Relaxed structures from a DFT study of Pt on Zn's site in ZnO (P63mc)

They can include metastable forms and reference structures, such as a clean host or a free molecule. Learned potentials proposed many of the starting structures, and made any amorphous part.

A periodic cell (O36PtZn35, charge +3, net moment 1 μB), relaxed in DD-RSH-CAM:
72
Lattice="9.7064 0 0 4.8532 8.406 0 0 0 10.4233" pbc="T T T"
Zn 8.028 4.75 0.05
Zn 9.723 7.477 0.003
Zn 6.335 1.927 0.067
Zn 3.371 1.985 0.074
Zn 11.511 4.733 0.079
Zn 12.943 7.293 0.075
Zn 6.496 7.369 0.052
O 9.653 1.853 1.695
O 4.882 4.677 1.945
O 3.249 1.893 1.996
O 6.441 1.88 1.994
O 8.091 4.684 1.974
O 11.363 4.669 2.001
O 12.946 7.43 2
O 6.479 7.468 1.974
O 9.712 7.473 1.968
Zn 1.652 0.924 2.505
Zn 8.014 0.884 2.525
Zn 9.719 3.783 2.509
Zn 4.841 0.912 2.644
Zn 6.472 3.749 2.632
Zn 3.288 3.76 2.646
Zn 4.871 6.517 2.635
Zn 11.302 6.538 2.646
Zn 8.11 6.552 2.638
O 1.608 0.943 4.516
O 8.081 0.926 4.531
O 9.712 3.729 4.518
O 4.845 0.929 4.603
O 3.257 3.744 4.602
O 6.488 3.739 4.593
O 4.868 6.542 4.595
O 8.095 6.544 4.6
O 11.318 6.534 4.603
Zn 9.692 1.864 4.783
Zn 3.241 1.881 5.178
Zn 6.452 1.878 5.178
Zn 4.876 4.676 5.219
Zn 8.092 4.68 5.186
Zn 11.345 4.669 5.176
Zn 12.946 7.445 5.176
Zn 6.478 7.472 5.186
Zn 9.711 7.474 5.223
O 3.201 1.877 7.176
O 6.459 1.867 7.174
O 11.327 4.641 7.171
O 4.88 4.675 7.197
O 8.115 4.659 7.189
O 6.467 7.507 7.19
O 9.711 7.473 7.202
O 12.944 7.454 7.171
Zn 7.94 0.841 7.764
Zn 1.679 0.911 7.773
Zn 4.827 0.934 7.777
Zn 3.265 3.749 7.783
Zn 6.482 3.734 7.786
Zn 9.723 3.828 7.776
Zn 4.861 6.533 7.785
Zn 8.091 6.545 7.775
Zn 11.317 6.518 7.779
O 9.633 1.846 8.107
O 4.832 0.938 9.774
O 6.544 3.72 9.779
O 3.304 3.767 9.77
O 11.323 6.518 9.774
O 4.884 6.57 9.777
O 8.102 6.551 9.769
O 8.016 0.85 9.922
O 1.614 1.072 9.925
O 9.853 3.705 9.919
Pt 9.622 1.836 10.105
Zn 4.926 4.69 10.402

A periodic cell (O36PtZn35, charge +2, net moment 2 μB), relaxed in DD-RSH-CAM:
72
Lattice="9.7064 0 0 4.8532 8.406 0 0 0 10.4233" pbc="T T T"
Zn 3.331 1.903 0.045
Zn 6.388 1.913 0.042
Zn 11.403 4.732 0.044
Zn 12.94 7.374 0.042
Zn 7.976 4.73 0.054
Zn 6.47 7.34 0.054
O 9.736 1.882 1.734
O 3.263 1.877 1.991
O 6.463 1.882 1.99
O 4.851 4.666 1.955
O 8.065 4.681 1.997
O 11.347 4.685 1.99
O 6.471 7.442 1.998
O 9.711 7.472 1.966
O 12.952 7.453 1.99
Zn 1.668 0.904 2.505
Zn 8.069 0.919 2.491
Zn 9.708 3.79 2.505
Zn 4.865 0.916 2.63
Zn 3.252 3.744 2.625
Zn 6.448 3.746 2.63
Zn 4.852 6.51 2.63
Zn 8.11 6.547 2.633
Zn 11.316 6.553 2.629
O 1.627 0.936 4.524
O 8.111 0.944 4.512
O 9.714 3.739 4.523
O 4.869 0.931 4.596
O 3.241 3.737 4.592
O 6.474 3.74 4.595
O 4.86 6.537 4.595
O 8.104 6.545 4.598
O 11.331 6.549 4.596
Zn 9.724 1.876 4.797
Zn 3.259 1.874 5.182
Zn 6.48 1.875 5.182
Zn 4.857 4.671 5.22
Zn 8.085 4.679 5.182
Zn 11.342 4.684 5.182
Zn 6.479 7.461 5.182
Zn 9.717 7.476 5.221
Zn 12.953 7.473 5.182
O 3.233 1.862 7.171
O 6.502 1.866 7.171
O 4.85 4.665 7.196
O 8.094 4.66 7.171
O 11.321 4.666 7.172
O 6.468 7.476 7.172
O 9.711 7.472 7.199
O 12.958 7.495 7.171
Zn 1.734 0.864 7.826
Zn 4.869 0.936 7.787
Zn 8.011 0.886 7.844
Zn 3.235 3.732 7.798
Zn 6.466 3.736 7.797
Zn 9.707 3.867 7.827
Zn 4.854 6.53 7.797
Zn 8.092 6.536 7.792
Zn 11.336 6.545 7.788
O 9.742 1.885 8.114
O 4.858 0.93 9.772
O 3.214 3.722 9.782
O 6.461 3.734 9.781
O 4.848 6.529 9.781
O 8.092 6.537 9.775
O 11.325 6.541 9.771
O 1.711 0.846 9.895
O 7.999 0.881 9.883
O 9.678 3.856 9.894
Pt 9.742 1.882 10.129
Zn 4.836 4.659 10.405
Zn 9.708 7.471 10.413

A periodic cell (O36PtZn35, charge +1, net moment 1 μB), relaxed in DD-RSH-CAM:
72
Lattice="9.7064 0 0 4.8532 8.406 0 0 0 10.4233" pbc="T T T"
Zn 3.273 1.812 0.015
Zn 6.449 1.886 0.011
Zn 11.298 4.731 0.016
Zn 12.949 7.442 0.011
Zn 7.892 4.727 0.073
Zn 6.421 7.272 0.073
O 9.819 1.934 1.751
O 3.276 1.859 1.979
O 6.488 1.882 1.98
O 4.824 4.651 1.962
O 8.037 4.685 2.026
O 11.339 4.709 1.98
O 6.457 7.418 2.026
O 9.71 7.473 1.962
O 12.965 7.477 1.98
Zn 8.144 0.964 2.423
Zn 1.669 0.897 2.49
Zn 9.701 3.8 2.491
Zn 4.89 0.923 2.61
Zn 3.217 3.723 2.605
Zn 6.427 3.734 2.63
Zn 4.831 6.497 2.63
Zn 8.112 6.551 2.633
Zn 11.334 6.575 2.61
O 1.642 0.933 4.525
O 8.14 0.964 4.481
O 9.718 3.761 4.525
O 4.891 0.939 4.587
O 3.226 3.73 4.582
O 6.464 3.74 4.598
O 4.853 6.529 4.598
O 8.114 6.554 4.597
O 11.347 6.569 4.586
Zn 9.751 1.896 4.8
Zn 3.272 1.866 5.185
Zn 6.513 1.871 5.182
Zn 4.841 4.662 5.222
Zn 8.079 4.685 5.174
Zn 11.342 4.704 5.186
Zn 6.478 7.458 5.174
Zn 9.725 7.483 5.221
Zn 12.965 7.507 5.181
O 3.262 1.847 7.169
O 6.547 1.865 7.168
O 4.824 4.651 7.195
O 8.068 4.675 7.152
O 11.321 4.704 7.17
O 6.465 7.451 7.151
O 9.713 7.476 7.195
O 12.979 7.537 7.168
Zn 4.909 0.942 7.795
Zn 3.202 3.716 7.804
Zn 6.457 3.738 7.801
Zn 4.849 6.522 7.8
Zn 8.089 6.538 7.809
Zn 11.36 6.583 7.796
Zn 1.77 0.825 7.862
Zn 8.105 0.942 7.9
Zn 9.69 3.924 7.862
O 9.856 1.955 8.069
O 4.872 0.925 9.77
O 3.124 3.67 9.788
O 6.385 3.728 9.779
O 4.804 6.465 9.778
O 8.072 6.53 9.779
O 11.327 6.559 9.77
O 1.731 0.66 9.877
O 8.049 0.91 9.871
O 9.529 3.976 9.877
Pt 9.942 2.01 10.097
Zn 4.748 4.608 10.408
Zn 9.689 7.462 10.399

A periodic cell (O36PtZn35, net moment 2 μB), relaxed in DD-RSH-CAM:
72
Lattice="9.7064 0 0 4.8532 8.406 0 0 0 10.4233" pbc="T T T"
Zn 3.2 1.877 0.007
Zn 11.316 4.632 0.008
Zn 8.085 4.664 0
Zn 6.466 7.468 0
Pt 9.436 1.712 0.153
O 3.295 1.886 1.982
O 6.528 1.874 1.953
O 4.88 4.683 1.971
O 8.119 4.687 1.981
O 11.373 4.708 1.982
O 6.503 7.486 1.981
O 9.73 7.483 1.971
O 12.979 7.514 1.953
O 9.842 1.945 2.23
Zn 4.903 0.942 2.588
Zn 8.144 0.963 2.635
Zn 3.264 3.749 2.611
Zn 6.5 3.748 2.586
Zn 4.881 6.553 2.586
Zn 8.114 6.55 2.608
Zn 11.359 6.573 2.588
Zn 1.726 0.924 2.656
Zn 9.755 3.832 2.656
O 1.672 0.926 4.627
O 4.87 0.939 4.565
O 8.105 0.942 4.601
O 3.256 3.746 4.589
O 6.493 3.756 4.564
O 9.728 3.784 4.627
O 4.883 6.543 4.564
O 8.108 6.547 4.585
O 11.339 6.547 4.565
Zn 3.271 1.882 5.233
Zn 6.474 1.891 5.175
Zn 9.751 1.892 5.163
Zn 4.875 4.681 5.205
Zn 8.1 4.687 5.23
Zn 11.356 4.691 5.233
Zn 6.492 7.471 5.23
Zn 9.726 7.482 5.207
Zn 12.965 7.461 5.175
O 6.427 1.886 7.139
O 9.702 1.862 7.145
O 12.938 7.42 7.139
O 3.227 1.866 7.206
O 4.854 4.667 7.184
O 8.088 4.665 7.206
O 11.321 4.659 7.206
O 6.468 7.47 7.206
O 9.707 7.47 7.188
Zn 8.06 0.914 7.633
Zn 1.592 0.942 7.817
Zn 4.845 0.93 7.816
Zn 3.237 3.734 7.816
Zn 6.468 3.731 7.81
Zn 9.703 3.705 7.818
Zn 4.85 6.533 7.809
Zn 8.089 6.535 7.818
Zn 11.319 6.528 7.816
O 7.863 0.799 9.558
O 1.615 0.923 9.797
O 4.803 0.926 9.796
O 3.238 3.735 9.797
O 6.467 3.729 9.793
O 9.698 3.737 9.797
O 4.847 6.534 9.793
O 8.076 6.529 9.797
O 11.294 6.495 9.795
Zn 6.418 1.858 10.388
Zn 4.853 4.667 10.416
Zn 12.909 7.426 10.389
Zn 9.695 7.463 10.412

A periodic cell (O36PtZn35, charge -1, net moment 1 μB), relaxed in DD-RSH-CAM:
72
Lattice="9.7064 0 0 4.8532 8.406 0 0 0 10.4233" pbc="T T T"
Zn 3.296 1.827 0.003
Zn 4.805 4.644 0.009
Zn 7.981 4.704 0.048
Zn 11.314 4.732 0.001
Zn 6.453 7.354 0.049
O 3.252 1.851 1.976
O 6.46 1.864 1.959
O 4.824 4.655 1.986
O 8.044 4.676 2.012
O 11.316 4.692 1.976
O 6.456 7.429 2.011
O 9.693 7.464 1.979
O 12.931 7.466 1.958
O 9.698 1.864 2.366
Zn 1.615 0.918 2.574
Zn 4.862 0.924 2.603
Zn 8.076 0.927 2.592
Zn 3.198 3.715 2.597
Zn 6.443 3.715 2.616
Zn 9.691 3.742 2.578
Zn 4.821 6.527 2.615
Zn 8.087 6.535 2.633
Zn 11.32 6.549 2.603
O 1.664 0.895 4.582
O 4.852 0.924 4.582
O 8.022 0.898 4.588
O 3.219 3.729 4.577
O 6.443 3.728 4.591
O 9.694 3.799 4.585
O 4.831 6.521 4.59
O 8.085 6.536 4.598
O 11.314 6.543 4.582
Zn 9.698 1.865 4.995
Zn 3.234 1.858 5.199
Zn 6.46 1.862 5.222
Zn 4.829 4.659 5.216
Zn 8.068 4.666 5.205
Zn 11.313 4.676 5.203
Zn 6.457 7.459 5.2
Zn 9.699 7.469 5.22
Zn 12.929 7.47 5.222
O 9.684 1.857 6.977
O 3.241 1.856 7.175
O 6.459 1.866 7.194
O 4.819 4.652 7.193
O 8.046 4.668 7.172
O 11.314 4.679 7.18
O 6.448 7.437 7.168
O 9.69 7.463 7.199
O 12.932 7.463 7.195
Zn 1.577 0.931 7.733
Zn 9.682 3.701 7.739
Zn 4.848 0.926 7.83
Zn 8.128 0.957 7.771
Zn 3.196 3.713 7.817
Zn 6.448 3.731 7.817
Zn 4.838 6.523 7.817
Zn 8.066 6.526 7.835
Zn 11.314 6.538 7.831
O 1.875 0.656 9.718
O 8.183 0.988 9.738
O 9.594 4.068 9.723
O 4.929 0.936 9.801
O 3.203 3.715 9.799
O 6.423 3.739 9.797
O 4.834 6.498 9.796
O 8.096 6.534 9.805
O 11.363 6.595 9.802
Pt 10.227 2.149 9.908
Zn 6.571 1.866 10.398
Zn 9.707 7.471 10.412
Zn 12.989 7.557 10.397

A periodic cell (O36PtZn35, charge -2), relaxed in DD-RSH-CAM:
72
Lattice="9.7064 0 0 4.8532 8.406 0 0 0 10.4233" pbc="T T T"
Zn 4.905 4.699 0.04
Zn 8.003 4.684 0.058
Zn 6.443 7.385 0.058
O 3.263 1.871 1.99
O 6.445 1.87 1.97
O 4.862 4.676 2.019
O 8.058 4.678 2.027
O 11.34 4.692 1.989
O 6.463 7.442 2.025
O 12.93 7.449 1.97
O 9.694 7.465 1.974
O 9.685 1.858 2.434
Zn 1.625 0.94 2.552
Zn 4.852 0.921 2.595
Zn 8.057 0.916 2.559
Zn 3.227 3.732 2.593
Zn 6.464 3.711 2.628
Zn 9.714 3.743 2.556
Zn 4.828 6.546 2.627
Zn 8.091 6.539 2.631
Zn 11.312 6.543 2.596
O 1.674 0.895 4.57
O 4.846 0.916 4.574
O 7.992 0.88 4.564
O 3.236 3.738 4.572
O 6.455 3.727 4.598
O 9.699 3.805 4.573
O 4.836 6.53 4.597
O 8.086 6.537 4.599
O 11.304 6.541 4.576
Zn 9.68 1.853 4.947
Zn 3.236 1.864 5.198
Zn 6.452 1.854 5.228
Zn 4.842 4.666 5.228
Zn 8.082 4.665 5.218
Zn 11.32 4.674 5.2
Zn 6.462 7.471 5.215
Zn 9.699 7.469 5.237
Zn 12.919 7.466 5.227
O 9.638 1.829 6.928
O 3.244 1.867 7.159
O 6.433 1.87 7.185
O 4.839 4.662 7.19
O 8.064 4.663 7.177
O 11.325 4.676 7.161
O 12.924 7.436 7.184
O 6.453 7.452 7.174
O 9.688 7.461 7.213
Zn 1.555 0.973 7.738
Zn 9.708 3.659 7.743
Zn 4.833 0.931 7.849
Zn 8.11 0.945 7.793
Zn 3.201 3.716 7.837
Zn 6.46 3.726 7.821
Zn 4.84 6.533 7.821
Zn 8.06 6.522 7.847
Zn 11.312 6.521 7.849
O 1.879 0.652 9.693
O 7.915 0.832 9.687
O 9.596 4.087 9.702
O 4.836 0.94 9.815
O 6.455 3.726 9.798
O 3.369 3.813 9.785
O 4.838 6.528 9.797
O 8.072 6.523 9.815
O 11.32 6.516 9.815
Pt 10.396 2.255 9.885
Zn 6.496 1.848 10.396
Zn 3.228 1.925 10.411
Zn 11.369 4.631 10.41
Zn 9.694 7.465 10.396
Zn 12.937 7.501 10.396

A periodic cell (O36PtZn35, charge +4), relaxed in DD-RSH-CAM:
72
Lattice="9.7064 0 0 4.8532 8.406 0 0 0 10.4233" pbc="T T T"
Zn 9.713 7.473 0.01
Zn 3.412 1.97 0.088
Zn 6.311 1.965 0.086
Zn 7.921 4.773 0.087
Zn 11.503 4.769 0.088
Zn 6.479 7.274 0.087
Zn 12.947 7.281 0.085
O 9.706 1.867 1.669
O 4.859 4.671 1.931
O 3.259 1.882 1.992
O 6.455 1.883 1.992
O 8.074 4.68 1.99
O 11.351 4.679 1.992
O 12.949 7.448 1.99
O 6.474 7.45 1.99
O 9.711 7.472 1.967
Zn 1.688 0.897 2.532
Zn 8.021 0.893 2.536
Zn 9.711 3.812 2.533
Zn 3.27 3.753 2.648
Zn 6.446 3.753 2.647
Zn 4.858 6.504 2.646
Zn 4.857 0.905 2.652
Zn 8.118 6.552 2.653
Zn 11.304 6.552 2.652
O 1.624 0.935 4.529
O 8.095 0.935 4.532
O 9.713 3.738 4.53
O 4.86 0.928 4.604
O 3.247 3.74 4.597
O 6.475 3.742 4.597
O 4.862 6.535 4.596
O 8.102 6.544 4.604
O 11.324 6.544 4.603
Zn 9.713 1.87 4.767
Zn 3.261 1.882 5.175
Zn 6.458 1.884 5.175
Zn 4.861 4.673 5.223
Zn 8.077 4.683 5.178
Zn 11.351 4.683 5.176
Zn 6.478 7.452 5.177
Zn 9.714 7.474 5.229
Zn 12.951 7.45 5.175
O 3.226 1.872 7.179
O 6.486 1.873 7.178
O 4.857 4.669 7.202
O 8.097 4.655 7.183
O 11.325 4.655 7.179
O 6.465 7.481 7.182
O 9.711 7.471 7.208
O 12.957 7.477 7.179
Zn 1.706 0.885 7.684
Zn 8.002 0.881 7.681
Zn 9.712 3.829 7.686
Zn 4.856 0.93 7.767
Zn 3.25 3.741 7.775
Zn 6.464 3.742 7.776
Zn 4.857 6.524 7.776
Zn 8.096 6.538 7.77
Zn 11.325 6.538 7.768
O 9.705 1.86 8.101
O 4.859 0.935 9.772
O 3.233 3.732 9.772
O 6.491 3.729 9.773
O 8.099 6.542 9.769
O 11.329 6.538 9.771
O 4.859 6.556 9.773
O 1.565 0.986 9.959
O 8.153 0.972 9.958
O 9.724 3.659 9.957
Pt 9.707 1.865 10.107
Zn 4.861 4.673 10.392

A periodic cell (O36PtZn35, charge +2), relaxed in DD-RSH-CAM:
72
Lattice="9.7064 0 0 4.8532 8.406 0 0 0 10.4233" pbc="T T T"
Zn 3.263 1.8 0.015
Zn 6.459 1.864 0.023
Zn 11.392 4.764 0.047
Zn 7.918 4.772 0.077
Zn 6.412 7.281 0.072
Zn 13.012 7.35 0.053
O 9.753 1.96 1.718
O 3.252 1.846 1.964
O 6.487 1.858 1.967
O 4.838 4.625 1.956
O 8.037 4.699 2.019
O 11.354 4.706 1.992
O 6.445 7.426 2.018
O 9.712 7.469 1.969
O 12.975 7.458 1.996
Zn 1.637 0.902 2.482
Zn 8.116 0.933 2.476
Zn 9.7 3.83 2.506
Zn 4.871 0.918 2.618
Zn 3.231 3.71 2.618
Zn 6.444 3.719 2.631
Zn 4.846 6.467 2.643
Zn 8.101 6.566 2.642
Zn 11.33 6.573 2.633
O 1.619 0.937 4.508
O 8.126 0.952 4.505
O 9.711 3.774 4.527
O 4.872 0.94 4.592
O 3.227 3.72 4.588
O 6.471 3.724 4.597
O 4.854 6.513 4.605
O 8.101 6.562 4.603
O 11.34 6.566 4.599
Zn 9.732 1.908 4.787
Zn 3.247 1.858 5.192
Zn 6.493 1.863 5.194
Zn 4.847 4.644 5.222
Zn 8.068 4.694 5.177
Zn 11.348 4.699 5.185
Zn 6.464 7.467 5.178
Zn 9.718 7.482 5.226
Zn 12.967 7.485 5.186
O 3.225 1.836 7.189
O 6.535 1.849 7.194
O 4.836 4.628 7.198
O 8.06 4.697 7.162
O 11.338 4.708 7.175
O 6.443 7.476 7.161
O 9.714 7.474 7.203
O 12.989 7.52 7.179
Zn 1.705 0.852 7.85
Zn 4.881 0.935 7.787
Zn 8.094 0.917 7.834
Zn 3.212 3.712 7.796
Zn 6.469 3.73 7.796
Zn 9.694 3.97 7.823
Zn 4.856 6.495 7.793
Zn 8.074 6.566 7.793
Zn 11.359 6.585 7.788
O 9.776 1.998 8.084
O 4.881 0.924 9.777
O 3.143 3.646 9.785
O 6.467 3.687 9.782
O 4.837 6.401 9.773
O 8.073 6.568 9.774
O 11.361 6.581 9.777
O 1.547 0.721 9.902
O 8.259 0.872 9.914
O 9.602 3.977 9.902
Pt 9.809 2.046 10.085
Zn 4.802 4.547 10.407
Zn 9.707 7.455 10.418

A periodic cell (O36PtZn35), relaxed in DD-RSH-CAM:
72
Lattice="9.7064 0 0 4.8532 8.406 0 0 0 10.4233" pbc="T T T"
Zn 3.152 1.895 0.024
Zn 6.413 7.46 0.037
Pt 9.346 1.472 0.316
O 6.638 1.838 1.898
O 3.337 1.867 1.984
O 4.9 4.648 1.971
O 8.133 4.677 1.97
O 11.397 4.695 1.969
O 6.515 7.457 2.008
O 9.741 7.479 1.968
O 12.984 7.462 1.999
O 9.935 1.903 2.182
Zn 4.961 0.938 2.569
Zn 3.274 3.735 2.611
Zn 6.531 3.721 2.56
Zn 9.776 3.809 2.592
Zn 4.899 6.511 2.607
Zn 8.135 6.531 2.612
Zn 11.351 6.544 2.59
Zn 1.8 0.881 2.687
Zn 8.194 0.89 2.695
O 6.497 3.739 4.538
O 1.681 0.921 4.642
O 4.881 0.943 4.551
O 8.125 0.937 4.63
O 3.26 3.73 4.591
O 9.732 3.769 4.571
O 4.894 6.531 4.582
O 11.334 6.547 4.564
O 8.108 6.553 4.59
Zn 6.478 1.89 5.178
Zn 9.774 1.906 5.173
Zn 4.883 4.662 5.201
Zn 8.108 4.679 5.195
Zn 11.351 4.684 5.21
Zn 12.967 7.436 5.179
Zn 9.728 7.483 5.208
Zn 3.28 1.874 5.252
Zn 6.495 7.465 5.256
O 6.407 1.89 7.139
O 9.694 1.905 7.139
O 12.936 7.436 7.135
O 3.187 1.86 7.237
O 4.843 4.666 7.177
O 8.059 4.694 7.159
O 11.328 4.683 7.17
O 6.449 7.505 7.237
O 9.697 7.48 7.188
Zn 8.064 0.936 7.587
Zn 4.822 0.934 7.817
Zn 3.217 3.747 7.815
Zn 6.468 3.747 7.799
Zn 9.688 3.76 7.831
Zn 4.837 6.53 7.81
Zn 8.076 6.545 7.826
Zn 11.316 6.538 7.82
Zn 1.535 0.97 7.858
O 7.933 0.837 9.511
O 9.684 3.959 9.723
O 4.767 0.949 9.8
O 3.219 3.732 9.794
O 6.457 3.738 9.78
O 4.836 6.507 9.788
O 8.032 6.603 9.801
O 11.318 6.571 9.796
O 1.429 0.977 9.918
Zn 6.413 1.867 10.321
Zn 4.838 4.648 10.414
Zn 8.082 4.7 10.398
Zn 11.297 4.677 10.403
Zn 12.939 7.438 10.417
Zn 9.685 7.468 10.406

A periodic cell (O36PtZn35, charge +1, net moment 3 μB), relaxed in DD-RSH-CAM:
72
Lattice="9.7064 0 0 4.8532 8.406 0 0 0 10.4233" pbc="T T T"
Zn 3.287 1.892 0.013
Zn 6.416 1.89 0.012
Zn 8.053 4.708 0.012
Zn 11.372 4.699 0.012
Zn 6.487 7.418 0.012
Zn 12.935 7.41 0.012
O 3.237 1.87 1.977
O 6.48 1.868 1.976
O 4.862 4.672 1.966
O 8.099 4.669 1.976
O 11.329 4.666 1.977
O 6.478 7.477 1.976
O 9.713 7.473 1.972
O 12.948 7.476 1.976
O 9.709 1.866 2.053
Zn 1.666 0.91 2.649
Zn 4.857 0.928 2.607
Zn 3.25 3.742 2.61
Zn 6.473 3.741 2.608
Zn 9.713 3.785 2.649
Zn 4.861 6.533 2.608
Zn 8.1 6.541 2.61
Zn 11.324 6.539 2.607
Zn 8.046 0.906 2.656
O 1.627 0.938 4.609
O 4.861 0.937 4.577
O 8.095 0.935 4.615
O 3.25 3.743 4.581
O 6.48 3.742 4.579
O 9.716 3.738 4.609
O 4.865 6.54 4.579
O 8.1 6.542 4.58
O 11.332 6.54 4.577
Zn 3.256 1.881 5.205
Zn 6.465 1.882 5.203
Zn 9.716 1.871 5.217
Zn 4.866 4.676 5.21
Zn 8.089 4.68 5.206
Zn 11.347 4.678 5.205
Zn 6.482 7.463 5.206
Zn 9.718 7.476 5.205
Zn 12.952 7.457 5.203
O 3.244 1.874 7.185
O 6.463 1.873 7.183
O 9.706 1.865 7.221
O 4.86 4.671 7.191
O 8.086 4.673 7.186
O 11.335 4.67 7.185
O 6.474 7.464 7.186
O 9.711 7.472 7.185
O 12.944 7.458 7.183
Zn 1.641 0.923 7.744
Zn 8.065 0.917 7.728
Zn 9.711 3.757 7.744
Zn 4.853 0.929 7.803
Zn 3.245 3.739 7.806
Zn 6.472 3.737 7.806
Zn 4.857 6.534 7.806
Zn 8.096 6.539 7.801
Zn 11.322 6.535 7.803
O 1.69 0.896 9.766
O 4.853 0.929 9.787
O 8.015 0.889 9.759
O 3.242 3.738 9.793
O 6.48 3.735 9.794
O 9.711 3.814 9.766
O 4.859 6.544 9.794
O 8.1 6.542 9.785
O 11.322 6.537 9.787
Pt 9.697 1.86 10.402
Zn 4.861 4.673 10.415
Zn 9.712 7.473 10.421

A periodic cell (O36PtZn35, charge +3, atomic moments summing to 1 μB), relaxed in r2SCAN:
72
Lattice="9.7064 0 0 4.8532 8.406 0 0 0 10.4233" pbc="T T T"
Zn 8.102 4.729 0.036
Zn 6.521 7.451 0.035
Zn 6.342 1.929 0.067
Zn 3.349 1.983 0.061
Zn 11.493 4.712 0.063
Zn 12.938 7.302 0.065
O 9.638 1.836 1.738
O 4.894 4.683 1.943
O 3.242 1.901 1.997
O 6.438 1.877 2.002
O 8.104 4.676 1.976
O 11.361 4.655 1.999
O 12.943 7.423 2
O 6.484 7.486 1.975
O 9.71 7.471 1.957
Zn 1.63 0.946 2.526
Zn 8.017 0.879 2.549
Zn 9.721 3.748 2.527
Zn 4.828 0.909 2.636
Zn 6.482 3.749 2.631
Zn 3.299 3.768 2.638
Zn 4.884 6.526 2.628
Zn 8.103 6.547 2.63
Zn 11.294 6.525 2.634
O 1.606 0.95 4.534
O 9.718 3.728 4.535
O 4.837 0.929 4.593
O 8.066 0.919 4.556
O 6.497 3.744 4.59
O 3.268 3.752 4.595
O 8.094 6.544 4.591
O 11.312 6.532 4.591
O 4.874 6.55 4.587
Zn 9.679 1.859 4.838
Zn 3.238 1.888 5.185
Zn 6.438 1.885 5.182
Zn 4.886 4.686 5.215
Zn 8.105 4.684 5.194
Zn 11.35 4.669 5.182
Zn 12.943 7.433 5.181
Zn 6.486 7.481 5.193
Zn 9.708 7.475 5.215
O 3.199 1.883 7.172
O 6.437 1.871 7.169
O 11.335 4.633 7.168
O 4.89 4.68 7.192
O 8.119 4.656 7.187
O 12.939 7.428 7.166
O 6.469 7.507 7.187
O 9.706 7.468 7.193
Zn 7.92 0.826 7.745
Zn 1.674 0.916 7.801
Zn 4.814 0.928 7.771
Zn 6.489 3.734 7.794
Zn 3.276 3.752 7.784
Zn 9.729 3.819 7.805
Zn 4.867 6.537 7.795
Zn 8.084 6.539 7.776
Zn 11.306 6.507 7.772
O 9.611 1.825 8.071
O 4.831 0.945 9.768
O 6.567 3.727 9.783
O 3.331 3.784 9.77
O 11.32 6.509 9.765
O 4.901 6.6 9.783
O 8.109 6.552 9.766
O 7.914 0.809 9.899
O 1.673 1.084 9.916
O 9.874 3.733 9.905
Pt 9.549 1.794 10.113
Zn 4.958 4.712 10.403
Zn 9.726 7.481 10.416

A periodic cell (O36PtZn35, charge +3, atomic moments summing to 0.9 μB), relaxed in r2SCAN:
72
Lattice="9.7064 0 0 4.8532 8.406 0 0 0 10.4233" pbc="T T T"
Zn 8.101 4.731 0.036
Zn 6.515 7.452 0.032
Zn 6.351 1.919 0.065
Zn 3.347 1.978 0.057
Zn 11.492 4.716 0.063
Zn 12.941 7.301 0.065
O 9.641 1.844 1.733
O 4.892 4.679 1.943
O 3.242 1.899 1.994
O 6.44 1.873 2
O 8.101 4.678 1.976
O 11.362 4.656 1.999
O 12.946 7.423 2
O 6.481 7.487 1.974
O 9.71 7.47 1.956
Zn 1.629 0.947 2.523
Zn 8.024 0.88 2.546
Zn 9.721 3.751 2.527
Zn 4.829 0.908 2.634
Zn 6.482 3.745 2.631
Zn 3.297 3.764 2.639
Zn 4.884 6.522 2.627
Zn 8.101 6.549 2.629
Zn 11.296 6.526 2.633
O 1.603 0.951 4.534
O 9.717 3.732 4.536
O 4.838 0.93 4.593
O 8.068 0.921 4.554
O 6.496 3.743 4.59
O 3.266 3.751 4.596
O 4.873 6.548 4.588
O 8.093 6.546 4.591
O 11.313 6.536 4.591
Zn 9.679 1.865 4.842
Zn 3.236 1.886 5.186
Zn 6.439 1.884 5.183
Zn 4.885 4.684 5.216
Zn 8.103 4.685 5.194
Zn 11.351 4.673 5.182
Zn 12.944 7.436 5.181
Zn 6.485 7.482 5.193
Zn 9.709 7.476 5.216
O 3.198 1.88 7.173
O 6.441 1.87 7.17
O 11.337 4.637 7.167
O 4.889 4.676 7.192
O 8.118 4.657 7.187
O 12.942 7.432 7.167
O 6.466 7.505 7.187
O 9.707 7.469 7.194
Zn 7.925 0.829 7.752
Zn 1.671 0.914 7.805
Zn 4.816 0.929 7.773
Zn 3.274 3.749 7.786
Zn 6.489 3.732 7.795
Zn 9.731 3.826 7.807
Zn 4.865 6.532 7.794
Zn 8.084 6.54 7.777
Zn 11.309 6.51 7.774
O 9.614 1.835 8.075
O 4.834 0.943 9.768
O 6.567 3.723 9.784
O 3.326 3.78 9.772
O 11.321 6.513 9.764
O 4.899 6.589 9.784
O 8.105 6.554 9.766
O 7.923 0.8 9.898
O 1.664 1.079 9.917
O 9.871 3.745 9.903
Pt 9.548 1.804 10.11
Zn 4.956 4.702 10.404
Zn 9.725 7.48 10.415
